Relaxed structures: Si2Se

In Si2Se, a fraction x of the Si atoms was replaced by Ge. Every composition used one cell of 12 atoms with 8 of these sites, and the atoms and the lattice relaxed.

Si2Se (P21/m), relaxed in rVV10 (our DFT code):
{"group": "P2_1/m", "cell": {"a": 3.946, "b": 3.667, "c": 9.862, "beta": 101.5}, "sites": [["Se", "2e", 0.3175, 0.25, 0.6339], ["Si", "2e", 0.0372, 0.25, 0.0746], ["Si", "2e", 0.3942, 0.75, 0.7877]]}

Si2Se (P21/m), relaxed in LDA (VASP):
{"group": "P2_1/m", "cell": {"a": 3.893, "b": 3.595, "c": 9.577, "beta": 101.71}, "sites": [["Se", "2e", 0.3141, 0.25, 0.6275], ["Si", "2e", 0.0383, 0.25, 0.0766], ["Si", "2e", 0.3921, 0.75, 0.784]]}

Ge2Se (P21/m), relaxed in rVV10 (our DFT code):
{"group": "P2_1/m", "cell": {"a": 4.174, "b": 3.874, "c": 9.831, "beta": 102.18}, "sites": [["Ge", "2e", 0.0393, 0.25, 0.0788], ["Ge", "2e", 0.3866, 0.75, 0.7721], ["Se", "2e", 0.3072, 0.25, 0.6125]]}

Ge2Se (P21/m), relaxed in LDA (VASP):
{"group": "P2_1/m", "cell": {"a": 4.067, "b": 3.788, "c": 9.421, "beta": 102.29}, "sites": [["Ge", "2e", 0.0402, 0.25, 0.0806], ["Ge", "2e", 0.3855, 0.75, 0.7687], ["Se", "2e", 0.3053, 0.25, 0.6049]]}

Ge2Se (P21/m), relaxed in r2SCAN+rVV10 (our DFT code):
{"group": "P2_1/m", "cell": {"a": 4.066, "b": 3.756, "c": 9.882, "beta": 101.82}, "sites": [["Ge", "2e", 0.0384, 0.25, 0.077], ["Ge", "2e", 0.3905, 0.75, 0.78], ["Se", "2e", 0.3131, 0.25, 0.6246]]}
